Relaxed structures: Hf3ZrO8

One point defect at a time was put into Hf3ZrO8: O vacancy (site 1 of 6); Hf vacancy (site 1 of 2). The perfect cell has 24 atoms. Its lattice was held, and the atoms relaxed.

A neutral O vacancy (site 1 of 6) in Hf3ZrO8 (Amm2), 24-atom cell, relaxed in r2SCAN (VASP):
23
Lattice="0 7.1409 0 7.1448 0 0 -3.5724 3.5705 -5.1869" pbc="T T T"
Hf 1.786 7.138 -5.17
Zr 1.786 10.591 -5.133
O 1.786 5.331 -4.154
O -1.786 5.376 -4.166
O -1.786 8.886 -4.148
O 0.047 3.536 -3.611
O 3.526 3.536 -3.611
O 0.108 7.155 -3.615
O 3.464 7.155 -3.615
Hf 0.022 5.346 -2.607
Hf 3.551 5.346 -2.607
Hf -0.025 8.911 -2.576
Hf 3.597 8.911 -2.576
O 1.786 1.81 -1.641
O 5.359 1.908 -1.585
O 1.786 5.376 -1.566
O 5.359 5.352 -1.571
O 0.019 3.612 -1.014
O 3.553 3.612 -1.014
O -0.007 7.157 -1.039
O 3.58 7.157 -1.039
Hf 1.786 3.577 -0.035
Zr 1.786 7.117 -0.018

A neutral O vacancy (site 1 of 6) in Hf3ZrO8 (Amm2), 24-atom cell, relaxed in PBEsol (Quantum ESPRESSO):
23
Lattice="0 7.1174 0 7.1192 0 0 -3.5596 3.5587 -5.1532" pbc="T T T"
Hf 1.78 7.114 -5.141
Zr 1.78 10.56 -5.1
O 1.78 5.31 -4.118
O -1.78 5.359 -4.123
O -1.78 8.861 -4.109
O 0.045 3.528 -3.603
O 3.515 3.528 -3.603
O 0.111 7.133 -3.605
O 3.449 7.133 -3.605
Hf 0.021 5.33 -2.587
Hf 3.538 5.33 -2.587
Hf -0.023 8.885 -2.562
Hf 3.582 8.885 -2.562
O 1.78 1.785 -1.613
O 5.339 1.903 -1.56
O 5.339 5.327 -1.537
O 1.78 5.369 -1.54
O 0.026 3.597 -1.024
O 3.533 3.597 -1.024
O -0.013 7.128 -1.04
O 3.572 7.128 -1.04
Hf 1.78 3.568 -0.029
Zr 1.78 7.097 -0.022

A neutral Hf vacancy (site 1 of 2) in Hf3ZrO8 (Amm2), 24-atom cell, spin-polarized, relaxed in r2SCAN (VASP):
{"group": "Imm2", "cell": {"a": 7.141, "b": 7.145, "c": 10.374}, "sites": [["Hf", "2b", 0, 0.5, 0.4883], ["Hf", "8e", 0.2468, 0.2525, 0.2501], ["O", "4c", 0.2113, 0.5, 0.6384], ["O", "4c", 0.2151, 0.5, 0.1462], ["O", "4c", 0.2274, 0, 0.8857], ["O", "4c", 0.2334, 0, 0.3768], ["O", "4d", 0, 0.2242, 0.1164], ["O", "4d", 0, 0.2356, 0.6208], ["O", "4d", 0, 0.2848, 0.8613], ["O", "4d", 0, 0.2865, 0.3545], ["Zr", "2a", 0, 0, 0.9993], ["Zr", "2b", 0, 0.5, 0.0114]]}

A neutral Hf vacancy (site 1 of 2) in Hf3ZrO8 (Amm2), 24-atom cell, spin-polarized, relaxed in PBEsol (Quantum ESPRESSO):
{"group": "Imm2", "cell": {"a": 7.117, "b": 7.119, "c": 10.306}, "sites": [["Hf", "2a", 0, 0, 0.4903], ["Hf", "8e", 0.2484, 0.2489, 0.25], ["O", "4c", 0.2152, 0, 0.6322], ["O", "4c", 0.2159, 0, 0.1424], ["O", "4c", 0.2253, 0.5, 0.8813], ["O", "4c", 0.236, 0.5, 0.3714], ["O", "4d", 0, 0.2149, 0.3582], ["O", "4d", 0, 0.2185, 0.8674], ["O", "4d", 0, 0.2625, 0.6269], ["O", "4d", 0, 0.2774, 0.1202], ["Zr", "2a", 0, 0, 0.0093], ["Zr", "2b", 0, 0.5, 0.9994]]}
